Relaxed structures: TiWCo3Al3

In TiWCo3Al3, one Co atom in 12 (next to 4 Al, 4 Co and 4 W) was replaced by Mn or Ni. All runs used one cell of 32 atoms, in which the atoms and the lattice relaxed.

TiWCo3Al3 (P-4m2), spin-polarized, relaxed in PBEsol:
{"group": "P-4m2", "cell": {"a": 3.733, "c": 7.384}, "sites": [["Al", "1c", 0.5, 0.5, 0.5], ["Al", "2g", 0, 0.5, 0.7616], ["Co", "1b", 0.5, 0.5, 0], ["Co", "2g", 0, 0.5, 0.252], ["Ti", "1d", 0, 0, 0.5], ["W", "1a", 0, 0, 0]]}

Ni substituting for Co (next to 4 Al, 4 Co and 4 W) in TiWCo3Al3 (P-4m2), 1 in 12, spin-polarized, relaxed in PBEsol (doubtful):
{"group": "I-4m2", "cell": {"a": 7.512, "c": 14.645}, "sites": [["Al", "2c", 0, 0.5, 0.25], ["Al", "2d", 0, 0.5, 0.75], ["Al", "4e", 0, 0, 0.2516], ["Al", "8i", 0, 0.2494, 0.618], ["Al", "8i", 0, 0.2501, 0.1202], ["Co", "2a", 0, 0, 0], ["Co", "4f", 0, 0.5, 0.5011], ["Co", "8i", 0, 0.25, 0.8714], ["Co", "8i", 0, 0.2502, 0.376], ["Ni", "2b", 0, 0, 0.5], ["Ti", "8h", 0.2496, 0.2504, 0.25], ["W", "8g", 0.2467, 0.2467, 0]]}
